Relaxed structures from a DFT study of interstitial Ti in HfO2 (Pca21)

They can include metastable forms and reference structures, such as a clean host or a free molecule. Learned potentials proposed many of the starting structures, and made any amorphous part.

A periodic cell (Hf32O64Ti, charge +3, atomic moments summing to 0.9 μB), relaxed in r2SCAN:
97
Lattice="10.4923 0 0 5.2462 -10.0601 0 5.2462 0 -10.1175" pbc="T T T"
Hf 18.549 -6.268 -10.062
Hf 13.328 -6.222 -10.076
Hf 10.696 -3.802 -10.09
Hf 8.088 -1.157 -10.106
Hf 13.335 -1.161 -10.083
O 19.969 -9.909 -8.866
O 9.281 -4.83 -8.865
O 14.53 -4.803 -8.861
O 6.742 -0.153 -8.858
O 14.552 -9.845 -8.835
O 11.923 -5.176 -8.845
O 17.178 -5.229 -8.839
O 11.876 -0.212 -8.825
O 16.313 -7.753 -8.467
O 11.157 -7.775 -8.394
O 8.578 -2.236 -8.386
O 13.76 -7.149 -8.279
O 5.987 -2.911 -8.34
O 11.183 -2.859 -8.273
O 13.855 -2.179 -8.326
O 8.541 -7.265 -8.22
Hf 15.527 -6.116 -7.601
Hf 10.394 -5.973 -7.626
Hf 7.707 -3.877 -7.602
Hf 12.944 -3.814 -7.584
Hf 12.914 -8.866 -7.538
Hf 5.073 -1.382 -7.513
Hf 10.172 -1.21 -7.527
Hf 17.618 -8.844 -7.411
Ti 9.722 -8.682 -7.397
O 11.106 -9.787 -6.481
O 13.822 -0.001 -6.471
O 8.57 -0.136 -6.379
O 16.36 -9.951 -6.276
O 6.473 -5.202 -6.304
O 11.732 -5.187 -6.299
O 9.111 -4.87 -6.32
O 14.338 -4.792 -6.302
O 9.809 -7.334 -5.959
O 15.005 -7.22 -5.895
O 7.08 -2.771 -5.904
O 12.382 -2.788 -5.827
O 12.422 -7.835 -5.696
O 9.759 -2.265 -5.734
O 4.546 -2.201 -5.738
O 7.069 -7.797 -5.642
Hf 13.356 -6.189 -5.052
Hf 8.077 -6.173 -5.046
Hf 5.453 -3.888 -5.03
Hf 10.727 -3.857 -5.006
Hf 8.069 -1.36 -4.881
Hf 13.298 -1.252 -4.945
Hf 10.745 -8.664 -4.671
Hf 15.807 -8.661 -4.746
O 9.385 -9.953 -3.823
O 14.606 -9.99 -3.754
O 6.741 -5.234 -3.766
O 11.989 -5.233 -3.762
O 9.332 -4.87 -3.778
O 14.605 -4.876 -3.752
O 6.746 -0.11 -3.832
O 11.991 -0.124 -3.804
O 8.899 -7.376 -3.475
O 14.111 -7.385 -3.42
O 6.117 -2.808 -3.329
O 11.327 -2.85 -3.278
O 3.445 -2.234 -3.221
O 6.146 -7.821 -3.079
O 8.71 -2.262 -3.147
O 11.452 -7.782 -3.046
Hf 7.841 -8.905 -2.544
Hf 13.102 -8.922 -2.463
Hf 10.383 -6.141 -2.453
Hf 7.753 -3.89 -2.455
Hf 13.025 -3.884 -2.471
Hf 5.165 -1.215 -2.517
Hf 10.433 -1.232 -2.484
Hf 5.132 -6.168 -2.431
O 9.188 -9.879 -1.285
O 1.348 -0.223 -1.302
O 6.573 -0.228 -1.288
O 14.457 -9.886 -1.235
O 6.511 -5.199 -1.224
O 11.777 -5.24 -1.23
O 3.878 -4.883 -1.229
O 9.147 -4.855 -1.249
O 9.794 -7.223 -0.77
O 4.592 -2.173 -0.753
O 12.495 -7.952 -0.669
O 7.261 -7.903 -0.722
O 4.563 -7.239 -0.722
O 1.953 -2.852 -0.732
O 7.208 -2.844 -0.69
O 9.841 -2.173 -0.69
Hf 5.551 -8.928 -0.12
Hf 10.683 -8.924 -0.049
Hf 10.718 -3.86 -0.004

A periodic cell (Hf32O64Ti, charge -1, atomic moments summing to 0.8 μB), relaxed in r2SCAN:
97
Lattice="10.4923 0 0 5.2462 -10.0601 0 5.2462 0 -10.1175" pbc="T T T"
Hf 15.908 -8.893 -10.11
Hf 18.585 -6.234 -10.08
Hf 15.926 -3.875 -10.111
Hf 10.688 -3.829 -10.097
Hf 8.026 -1.152 -10.091
Hf 13.31 -1.165 -10.089
Hf 13.264 -6.255 -10.05
O 11.976 -5.088 -8.86
O 9.27 -4.793 -8.862
O 14.529 -9.857 -8.838
O 19.769 -9.911 -8.827
O 17.192 -5.243 -8.83
O 14.578 -4.842 -8.836
O 11.857 -0.245 -8.849
O 6.677 -0.137 -8.84
O 11.447 -7.571 -8.618
O 5.995 -2.877 -8.351
O 16.453 -7.857 -8.349
O 8.698 -7.26 -8.319
O 13.901 -7.175 -8.276
O 11.182 -2.85 -8.263
O 8.563 -2.154 -8.284
O 13.819 -2.218 -8.332
Hf 15.607 -6.19 -7.582
Hf 10.382 -6.06 -7.591
Hf 7.71 -3.85 -7.587
Hf 10.295 -1.174 -7.572
Hf 18.077 -8.931 -7.547
Hf 12.957 -8.84 -7.55
Hf 12.974 -3.848 -7.549
Hf 5.048 -1.293 -7.525
Ti 10.173 -8.662 -7.407
O 8.98 -9.957 -6.273
O 14.282 -9.882 -6.294
O 6.5 -5.209 -6.303
O 11.752 -5.21 -6.284
O 9.105 -4.793 -6.303
O 14.361 -4.838 -6.305
O 11.626 -0.2 -6.281
O 6.318 -0.077 -6.336
O 7.147 -7.877 -5.777
O 9.818 -7.226 -5.829
O 15.054 -7.199 -5.779
O 12.403 -2.853 -5.76
O 7.127 -2.803 -5.808
O 12.435 -7.857 -5.74
O 4.514 -2.238 -5.743
O 9.779 -2.175 -5.74
Hf 8.087 -6.219 -5.067
Hf 15.892 -8.877 -5.032
Hf 13.315 -6.2 -5.037
Hf 5.446 -3.884 -5.029
Hf 10.681 -3.846 -5.025
Hf 8.047 -1.177 -5.031
Hf 13.273 -1.199 -5.005
Hf 10.683 -8.895 -4.862
O 14.548 -9.88 -3.77
O 6.711 -5.231 -3.777
O 11.929 -5.221 -3.767
O 9.306 -4.854 -3.774
O 14.566 -4.85 -3.773
O 6.703 -0.186 -3.751
O 11.904 -0.198 -3.779
O 9.285 -9.931 -3.732
O 5.98 -7.882 -3.269
O 8.647 -7.264 -3.319
O 13.86 -7.214 -3.253
O 8.59 -2.195 -3.26
O 5.973 -2.865 -3.239
O 11.216 -2.861 -3.233
O 3.345 -2.204 -3.208
O 11.263 -7.86 -3.132
Hf 7.712 -8.904 -2.539
Hf 12.992 -8.874 -2.474
Hf 5.102 -6.213 -2.511
Hf 10.322 -6.196 -2.485
Hf 7.716 -3.868 -2.495
Hf 12.961 -3.876 -2.489
Hf 5.09 -1.206 -2.468
Hf 10.332 -1.186 -2.51
O 14.339 -9.904 -1.259
O 3.845 -4.85 -1.25
O 1.25 -0.242 -1.262
O 9.09 -9.873 -1.242
O 6.446 -5.209 -1.241
O 11.709 -5.232 -1.242
O 9.054 -4.88 -1.237
O 6.471 -0.184 -1.249
O 7.204 -7.872 -0.84
O 4.53 -7.22 -0.772
O 12.439 -7.908 -0.672
O 9.786 -7.21 -0.707
O 1.94 -2.87 -0.702
O 7.159 -2.825 -0.731
O 4.548 -2.161 -0.686
O 9.786 -2.218 -0.741
Hf 5.47 -8.87 -0.028
